Computed properties of ScRhH6 (R-3m)

ScRhH6 was modelled from AcRhH6 (R-3m) by replacing Ac by Sc.

We optimised the atoms and lattice with plane-wave r2SCAN in our DFT code, keeping the symmetry. We then ran the hybrid HSE06 (VASP) on the result. For comparison we relaxed it with PBEsol (our DFT code).

Computing times, on virtual CPUs of a shared AMD EPYC server
Method | k-points | One run
r2SCAN (our DFT code) | 9×9×9 | 25 s on 1 CPU
r2SCAN (VASP) | 9×9×9 | not given
PBEsol (our DFT code) | 9×9×9 | 18 s on 1 CPU
revTPSS (VASP) | 9×9×9 | not given
mTASK (VASP) | 9×9×9 | not given
HSE06 (VASP) | 8×8×8 | not given
One run is the wall time to compute the 8-atom cell from scratch, at fixed geometry with those k-points, plus any analysis of its bands, orbitals and charges, which differs between methods. HSE06 (VASP) takes its exact exchange from every second k-point along each axis.

The density of states is a broadened average over interpolated bands, and can be 20% or more from the value at the Fermi level itself.

The crystal is trigonal (R-3m). Its primitive cell in JSON:
{"lattice_angstrom": [[2.103, 1.2142, 3.8147], [-2.103, 1.2142, 3.8147], [0.0, -2.4284, 3.8147]], "species": ["H", "H", "H", "H", "H", "H", "Rh", "Sc"], "fractional": [[0.4047, 0.9435, 0.4047], [0.5953, 0.0565, 0.5953], [0.4047, 0.4047, 0.9435], [0.5953, 0.5953, 0.0565], [0.9435, 0.4047, 0.4047], [0.0565, 0.5953, 0.5953], [0.5, 0.5, 0.5], [0.0, 0.0, 0.0]]}

Property | r2SCAN | HSE06 | PBEsol
Band gap (eV) | 0.27 | 0.72 | 0.00
Formation energy (eV/atom) | −0.286 | n/a | −0.317
Volume per atom (Å³) | 7.31 | n/a | 7.04
Bulk modulus (GPa) | n/a | n/a | 94
Density of states at E_F (states/eV per atom) | n/a | n/a | 0.05

mTASK in the program VASP disagrees on the band gap, giving 1.36 eV. RevTPSS in the program VASP disagrees on the formation energy, giving −0.159 eV/atom.

At 0 K, PBEsol finds no imaginary vibration at the zone centre, though the machine-learned potential PET-OMat-S finds it unstable, with imaginary vibration at the zone centre (down to 132i cm⁻¹).